Relaxed structures: Ba2RhNi

One point defect at a time was put into Ba2RhNi: Ni vacancy; Ni-on-Rh antisite; Ba vacancy (site 1 of 2). The perfect cell has 28 atoms. Its lattice was held, and the atoms relaxed.

Ba2RhNi (R3m), spin-polarized, relaxed in PBEsol:
{"group": "R3m", "cell": {"a": 4.243, "c": 25.069}, "sites": [["Ba", "3a", 0, 0, 0.8396], ["Ba", "3a", 0, 0, 0.9999], ["Ni", "3a", 0, 0, 0.5865], ["Rh", "3a", 0, 0, 0.253]]}

A neutral Ni vacancy in Ba2RhNi (R3m), 28-atom cell, spin-polarized, relaxed in r2SCAN:
{"group": "R3", "cell": {"a": 11.349, "c": 25.673}, "sites": [["Ba", "3a", 0, 0, 0.7133], ["Ba", "3a", 0, 0, 0.8767], ["Ba", "9b", 0.0485, 0.2376, 0.3798], ["Ba", "9b", 0.049, 0.2383, 0.5421], ["Ba", "9b", 0.1481, 0.7137, 0.8707], ["Ba", "9b", 0.1484, 0.7137, 0.7187], ["Ni", "9b", 0.0413, 0.2301, 0.7946], ["Ni", "9b", 0.1396, 0.7047, 0.1275], ["Rh", "3a", 0, 0, 0.461], ["Rh", "9b", 0.0543, 0.2635, 0.128], ["Rh", "9b", 0.1401, 0.7079, 0.4614]]}

A neutral Ni vacancy in Ba2RhNi (R3m), 28-atom cell, spin-polarized, relaxed in PBEsol:
{"group": "R3", "cell": {"a": 11.227, "c": 25.069}, "sites": [["Ba", "3a", 0, 0, 0.0194], ["Ba", "3a", 0, 0, 0.8559], ["Ba", "9b", 0.0482, 0.2378, 0.5227], ["Ba", "9b", 0.0489, 0.2387, 0.6852], ["Ba", "9b", 0.148, 0.7129, 0.8608], ["Ba", "9b", 0.148, 0.7134, 0.0141], ["Ni", "9b", 0.0435, 0.2328, 0.9373], ["Ni", "9b", 0.1399, 0.7063, 0.2706], ["Rh", "3a", 0, 0, 0.6041], ["Rh", "9b", 0.0532, 0.2564, 0.2708], ["Rh", "9b", 0.1417, 0.7098, 0.6041]]}

A neutral Ni-on-Rh antisite in Ba2RhNi (R3m), 28-atom cell, spin-polarized, relaxed in r2SCAN:
{"group": "R3", "cell": {"a": 11.349, "c": 25.673}, "sites": [["Ba", "3a", 0, 0, 0.572], ["Ba", "3a", 0, 0, 0.7314], ["Ba", "9b", 0.0477, 0.2387, 0.2385], ["Ba", "9b", 0.0478, 0.2387, 0.3982], ["Ba", "9b", 0.1426, 0.7137, 0.572], ["Ba", "9b", 0.1426, 0.7139, 0.7315], ["Ni", "3a", 0, 0, 0.3184], ["Ni", "3a", 0, 0, 0.9849], ["Ni", "9b", 0.048, 0.2386, 0.6516], ["Ni", "9b", 0.1482, 0.7128, 0.9849], ["Rh", "9b", 0.0497, 0.2407, 0.9852], ["Rh", "9b", 0.1422, 0.7162, 0.3185]]}

A neutral Ni-on-Rh antisite in Ba2RhNi (R3m), 28-atom cell, spin-polarized, relaxed in PBEsol:
{"group": "R3", "cell": {"a": 11.227, "c": 25.069}, "sites": [["Ba", "3a", 0, 0, 0.2857], ["Ba", "3a", 0, 0, 0.4462], ["Ba", "9b", 0.0476, 0.2385, 0.9522], ["Ba", "9b", 0.0477, 0.2385, 0.113], ["Ba", "9b", 0.1425, 0.7137, 0.2857], ["Ba", "9b", 0.1426, 0.7138, 0.4463], ["Ni", "3a", 0, 0, 0.0326], ["Ni", "3a", 0, 0, 0.6992], ["Ni", "9b", 0.0482, 0.2386, 0.3659], ["Ni", "9b", 0.1484, 0.7127, 0.6992], ["Rh", "9b", 0.0498, 0.2406, 0.6994], ["Rh", "9b", 0.1421, 0.7162, 0.0327]]}

A neutral Ba vacancy (site 1 of 2) in Ba2RhNi (R3m), 28-atom cell, spin-polarized, relaxed in r2SCAN:
{"group": "R3", "cell": {"a": 11.349, "c": 25.673}, "sites": [["Ba", "3a", 0, 0, 0.1591], ["Ba", "9b", 0.0495, 0.2402, 0.8256], ["Ba", "9b", 0.0545, 0.2472, 0.6683], ["Ba", "9b", 0.1401, 0.7223, 0.001], ["Ba", "9b", 0.1448, 0.7167, 0.1585], ["Ni", "3a", 0, 0, 0.411], ["Ni", "9b", 0.0467, 0.2359, 0.0816], ["Ni", "9b", 0.1425, 0.7141, 0.4137], ["Rh", "3a", 0, 0, 0.7469], ["Rh", "9b", 0.0481, 0.2384, 0.4124], ["Rh", "9b", 0.1436, 0.7139, 0.749]]}

A neutral Ba vacancy (site 1 of 2) in Ba2RhNi (R3m), 28-atom cell, spin-polarized, relaxed in PBEsol:
{"group": "R3", "cell": {"a": 11.227, "c": 25.069}, "sites": [["Ba", "3a", 0, 0, 0.1597], ["Ba", "9b", 0.0495, 0.2403, 0.8262], ["Ba", "9b", 0.0538, 0.2462, 0.6677], ["Ba", "9b", 0.1402, 0.7218, 0.0004], ["Ba", "9b", 0.1448, 0.7166, 0.159], ["Ni", "3a", 0, 0, 0.411], ["Ni", "9b", 0.0468, 0.2359, 0.0814], ["Ni", "9b", 0.1425, 0.7141, 0.4138], ["Rh", "3a", 0, 0, 0.7469], ["Rh", "9b", 0.0478, 0.2383, 0.4124], ["Rh", "9b", 0.1435, 0.714, 0.7489]]}
